Relaxed structures: Zr2GeSi3

Films of Zr2GeSi3 with (001) faces were cut to different thicknesses. Each has the bulk's composition, and bare surfaces. Indices refer to the conventional cell of the ordered crystal (C2/m). The in-plane lattice was held at the bulk's, and all atoms relaxed.

Zr2GeSi3 (C2/m), relaxed in PBE (GPAW):
{"group": "C2/m", "cell": {"a": 14.861, "b": 3.733, "c": 7.437, "beta": 90.0}, "sites": [["Ge", "4i", 0.2496, 0.5, 0.3688], ["Si", "4i", 0.0526, 0.5, 0.1248], ["Si", "4i", 0.0526, 0.5, 0.6252], ["Si", "4i", 0.2499, 0, 0.1177], ["Zr", "4i", 0.103, 0, 0.3735], ["Zr", "4i", 0.1043, 0, 0.8765]]}

The (001) surface of Zr2GeSi3 (C2/m), 7.4 Å film, relaxed in PBE (GPAW):
12
Lattice="3.7328 0 0 -1.8664 7.4307 0 0 0 18.5751" pbc="T T F"
Si 1.866 0.516 6.425
Ge 0 3.742 6.544
Zr 1.866 5.937 6.611
Zr 0 1.507 8.295
Si 1.866 3.737 8.338
Si 0 6.616 8.406
Si 1.866 0.813 10.169
Si 0 3.691 10.238
Zr 1.866 5.922 10.28
Zr 0 1.492 11.964
Ge 1.866 3.687 12.031
Si 0 6.913 12.15

The (001) surface of Zr2GeSi3 (C2/m), 14.9 Å film, relaxed in PBE (GPAW):
24
Lattice="3.7328 0 0 -1.8664 7.4307 0 0 0 26.0129" pbc="T T F"
Si 1.866 0.54 6.433
Ge 0 3.732 6.517
Zr 1.866 5.923 6.629
Zr 0 1.51 8.326
Si 1.866 3.71 8.309
Si 0 6.635 8.397
Si 0 3.7 10.136
Si 1.866 0.798 10.206
Zr 1.866 5.875 10.228
Ge 1.866 3.704 12.013
Zr 0 1.521 12.066
Si 0 6.657 12.073
Si 1.866 0.77 13.94
Zr 1.866 5.906 13.946
Ge 0 3.723 13.999
Zr 0 1.552 15.785
Si 0 6.629 15.806
Si 1.866 3.727 15.877
Si 1.866 0.792 17.616
Si 0 3.717 17.704
Zr 1.866 5.918 17.687
Zr 0 1.504 19.383
Ge 1.866 3.696 19.496
Si 0 6.887 19.58

The (001) surface of Zr2GeSi3 (C2/m), 22.3 Å film, relaxed in PBE (GPAW):
36
Lattice="3.7328 0 0 -1.8664 7.4307 0 0 0 33.4507" pbc="T T F"
Si 1.866 0.545 6.442
Ge 0 3.74 6.514
Zr 1.866 5.923 6.636
Zr 0 1.513 8.338
Si 1.866 3.709 8.306
Si 0 6.637 8.404
Si 0 3.701 10.124
Si 1.866 0.796 10.216
Zr 1.866 5.875 10.237
Ge 1.866 3.702 12.002
Zr 0 1.527 12.079
Si 0 6.658 12.084
Si 1.866 0.781 13.947
Ge 0 3.718 13.972
Zr 1.866 5.898 13.956
Zr 0 1.549 15.812
Si 1.866 3.711 15.842
Si 0 6.643 15.8
Si 0 3.715 17.609
Zr 1.866 5.878 17.639
Si 1.866 0.783 17.651
Zr 0 1.528 19.495
Ge 1.866 3.708 19.479
Si 0 6.645 19.503
Si 1.866 0.768 21.366
Ge 0 3.724 21.449
Zr 1.866 5.899 21.372
Zr 0 1.552 23.214
Si 0 6.63 23.234
Si 1.866 3.725 23.327
Si 1.866 0.789 25.046
Si 0 3.717 25.145
Zr 1.866 5.913 25.113
Zr 0 1.503 26.815
Ge 1.866 3.686 26.937
Si 0 6.881 27.008
